Relaxed structures: Ga2AlP2As

One point defect at a time was put into Ga2AlP2As: Ga vacancy (next to 4 P); As-on-Ga antisite (next to 4 P). The perfect cell has 30 atoms. Its lattice was held, and the atoms relaxed.

Ga2AlP2As (Imm2), relaxed in PBEsol (VASP):
{"group": "Imm2", "cell": {"a": 3.903, "b": 3.904, "c": 16.556}, "sites": [["Al", "2a", 0, 0, 0.3293], ["As", "2b", 0, 0.5, 0.917], ["Ga", "2a", 0, 0, 0.0044], ["Ga", "2a", 0, 0, 0.6663], ["P", "2b", 0, 0.5, 0.2477], ["P", "2b", 0, 0.5, 0.5853]]}

A neutral Ga vacancy (next to 4 P) in Ga2AlP2As (Imm2), 30-atom cell, spin-polarized, relaxed in PBEsol (VASP):
29
Lattice="3.9038 7.8064 0 7.8075 -3.9032 0 -1.9519 5.8548 -8.278" pbc="T T T"
As -0.011 5.844 -6.905
As 7.818 5.837 -6.905
As 3.915 5.866 -6.905
As 3.904 9.758 -6.903
As 7.797 9.776 -6.905
Al 7.808 7.806 -5.454
Al 0.063 3.912 -5.39
Al 3.855 3.923 -5.392
Al 7.856 3.884 -5.392
Al 3.84 7.797 -5.39
P 5.86 0 -4.107
P 5.856 3.903 -4.101
P 5.852 7.806 -4.107
P 1.957 4.025 -3.977
P 1.946 7.685 -3.977
Ga 1.954 1.992 -2.793
Ga 9.758 5.815 -2.793
Ga 5.893 1.951 -2.73
Ga 5.818 5.856 -2.73
P 7.915 1.947 -1.519
P 3.796 5.86 -1.519
P 7.808 -1.952 -1.42
P 3.905 1.955 -1.411
P 7.806 5.852 -1.411
Ga 3.904 0 -0.074
Ga 7.826 0.037 -0.127
Ga 7.816 3.849 -0.128
Ga 3.895 3.957 -0.128
Ga 3.885 7.769 -0.127

A neutral As-on-Ga antisite (next to 4 P) in Ga2AlP2As (Imm2), 30-atom cell, relaxed in PBEsol (VASP):
30
Lattice="3.9038 7.8064 0 7.8075 -3.9032 0 -1.9519 5.8548 -8.278" pbc="T T T"
As 3.891 5.848 -6.891
As 0.012 5.862 -6.891
As 7.797 5.868 -6.915
As 7.818 9.745 -6.915
As 3.904 9.758 -6.9
Al -0.024 3.899 -5.458
Al 3.911 3.885 -5.464
Al 7.8 3.922 -5.464
Al 3.928 7.811 -5.458
Al 7.808 7.806 -5.448
P 1.946 3.774 -4.172
P 1.958 7.936 -4.172
P 5.849 0.027 -4.097
P 5.856 3.903 -4.11
P 5.862 7.779 -4.097
Ga 5.812 1.968 -2.761
Ga 5.899 5.838 -2.761
As 1.952 5.855 -2.762
Ga 1.938 1.907 -2.743
Ga 9.774 5.899 -2.743
P 7.808 -1.952 -1.404
P 3.879 1.946 -1.412
P 7.69 1.96 -1.353
P 4.021 5.846 -1.353
P 7.832 5.86 -1.412
Ga 3.904 0 -0.072
Ga 7.79 -0.006 -0.061
Ga 3.907 3.879 -0.061
Ga 7.804 3.928 -0.061
Ga 3.921 7.812 -0.061
